Relaxed structures: HfTiNbN3

A uniaxial stress strained HfTiNbN3 along [0001]. Positive strain is tensile. The atoms and the rest of the lattice relaxed, so that the only stress is the imposed one.

HfTiNbN3 (P-3m1), unstable to distortion according to a learned potential, relaxed in r2SCAN (VASP):
{"group": "P-3m1", "cell": {"a": 3.112, "c": 15.193}, "sites": [["Hf", "2d", "1/3", "2/3", 0.4128], ["N", "1a", 0, 0, 0], ["N", "1b", 0, 0, 0.5], ["N", "2d", "1/3", "2/3", 0.1701], ["N", "2d", "1/3", "2/3", 0.6725], ["Nb", "2d", "1/3", "2/3", 0.913], ["Ti", "2c", 0, 0, 0.2434]]}

HfTiNbN3 (P-3m1), unstable to distortion according to a learned potential, relaxed in PBEsol (VASP):
{"group": "P-3m1", "cell": {"a": 3.09, "c": 15.089}, "sites": [["Hf", "2d", "1/3", "2/3", 0.4121], ["N", "1a", 0, 0, 0], ["N", "1b", 0, 0, 0.5], ["N", "2d", "1/3", "2/3", 0.1689], ["N", "2d", "1/3", "2/3", 0.6742], ["Nb", "2d", "1/3", "2/3", 0.9142], ["Ti", "2c", 0, 0, 0.2441]]}

HfTiNbN3 (P-3m1), -3% uniaxial strain along [0001], relaxed in r2SCAN (VASP):
{"group": "P-3m1", "cell": {"a": 3.143, "c": 14.737}, "sites": [["Hf", "2d", "1/3", "2/3", 0.4124], ["N", "1a", 0, 0, 0], ["N", "1b", 0, 0, 0.5], ["N", "2d", "1/3", "2/3", 0.169], ["N", "2d", "1/3", "2/3", 0.6728], ["Nb", "2d", "1/3", "2/3", 0.9135], ["Ti", "2c", 0, 0, 0.2422]]}

HfTiNbN3 (P-3m1), -3% uniaxial strain along [0001], relaxed in PBEsol (VASP):
{"group": "P-3m1", "cell": {"a": 3.122, "c": 14.637}, "sites": [["Hf", "2d", "1/3", "2/3", 0.4117], ["N", "1a", 0, 0, 0], ["N", "1b", 0, 0, 0.5], ["N", "2d", "1/3", "2/3", 0.168], ["N", "2d", "1/3", "2/3", 0.6744], ["Nb", "2d", "1/3", "2/3", 0.9149], ["Ti", "2c", 0, 0, 0.2434]]}

HfTiNbN3 (P-3m1), -1.5% uniaxial strain along [0001], relaxed in r2SCAN (VASP):
{"group": "P-3m1", "cell": {"a": 3.129, "c": 14.965}, "sites": [["Hf", "2d", "1/3", "2/3", 0.4126], ["N", "1a", 0, 0, 0], ["N", "1b", 0, 0, 0.5], ["N", "2d", "1/3", "2/3", 0.1695], ["N", "2d", "1/3", "2/3", 0.6726], ["Nb", "2d", "1/3", "2/3", 0.9133], ["Ti", "2c", 0, 0, 0.2424]]}

HfTiNbN3 (P-3m1), -1.5% uniaxial strain along [0001], relaxed in PBEsol (VASP):
{"group": "P-3m1", "cell": {"a": 3.106, "c": 14.863}, "sites": [["Hf", "2d", "1/3", "2/3", 0.4119], ["N", "1a", 0, 0, 0], ["N", "1b", 0, 0, 0.5], ["N", "2d", "1/3", "2/3", 0.1684], ["N", "2d", "1/3", "2/3", 0.6743], ["Nb", "2d", "1/3", "2/3", 0.9146], ["Ti", "2c", 0, 0, 0.2436]]}

HfTiNbN3 (P-3m1), +1.5% uniaxial strain along [0001], relaxed in r2SCAN (VASP):
{"group": "P-3m1", "cell": {"a": 3.096, "c": 15.421}, "sites": [["Hf", "2d", "1/3", "2/3", 0.4131], ["N", "1a", 0, 0, 0], ["N", "1b", 0, 0, 0.5], ["N", "2d", "1/3", "2/3", 0.1709], ["N", "2d", "1/3", "2/3", 0.6723], ["Nb", "2d", "1/3", "2/3", 0.9126], ["Ti", "2c", 0, 0, 0.2442]]}

HfTiNbN3 (P-3m1), +1.5% uniaxial strain along [0001], relaxed in PBEsol (VASP):
{"group": "P-3m1", "cell": {"a": 3.075, "c": 15.316}, "sites": [["Hf", "2d", "1/3", "2/3", 0.4125], ["N", "1a", 0, 0, 0], ["N", "1b", 0, 0, 0.5], ["N", "2d", "1/3", "2/3", 0.1697], ["N", "2d", "1/3", "2/3", 0.6741], ["Nb", "2d", "1/3", "2/3", 0.9135], ["Ti", "2c", 0, 0, 0.2446]]}

HfTiNbN3 (P-3m1), +3% uniaxial strain along [0001], relaxed in r2SCAN (VASP):
{"group": "P-3m1", "cell": {"a": 3.081, "c": 15.648}, "sites": [["Hf", "2d", "1/3", "2/3", 0.4133], ["N", "1a", 0, 0, 0], ["N", "1b", 0, 0, 0.5], ["N", "2d", "1/3", "2/3", 0.1717], ["N", "2d", "1/3", "2/3", 0.6722], ["Nb", "2d", "1/3", "2/3", 0.9121], ["Ti", "2c", 0, 0, 0.2449]]}

HfTiNbN3 (P-3m1), +3% uniaxial strain along [0001], relaxed in PBEsol (VASP):
{"group": "P-3m1", "cell": {"a": 3.059, "c": 15.542}, "sites": [["Hf", "2d", "1/3", "2/3", 0.4127], ["N", "1a", 0, 0, 0], ["N", "1b", 0, 0, 0.5], ["N", "2d", "1/3", "2/3", 0.1705], ["N", "2d", "1/3", "2/3", 0.674], ["Nb", "2d", "1/3", "2/3", 0.9129], ["Ti", "2c", 0, 0, 0.2452]]}

HfTiNbN3 (P-3m1), +3% uniaxial strain along [0001], other dimensions held, relaxed in r2SCAN (VASP):
{"group": "P-3m1", "cell": {"a": 3.112, "c": 15.648}, "sites": [["Hf", "2d", "1/3", "2/3", 0.4133], ["N", "1a", 0, 0, 0], ["N", "1b", 0, 0, 0.5], ["N", "2d", "1/3", "2/3", 0.1712], ["N", "2d", "1/3", "2/3", 0.6717], ["Nb", "2d", "1/3", "2/3", 0.9122], ["Ti", "2c", 0, 0, 0.2441]]}

HfTiNbN3 (P-3m1), +3% uniaxial strain along [0001], other dimensions held, relaxed in PBEsol (VASP):
{"group": "P-3m1", "cell": {"a": 3.09, "c": 15.542}, "sites": [["Hf", "2d", "1/3", "2/3", 0.4127], ["N", "1a", 0, 0, 0], ["N", "1b", 0, 0, 0.5], ["N", "2d", "1/3", "2/3", 0.1699], ["N", "2d", "1/3", "2/3", 0.6736], ["Nb", "2d", "1/3", "2/3", 0.9131], ["Ti", "2c", 0, 0, 0.2445]]}
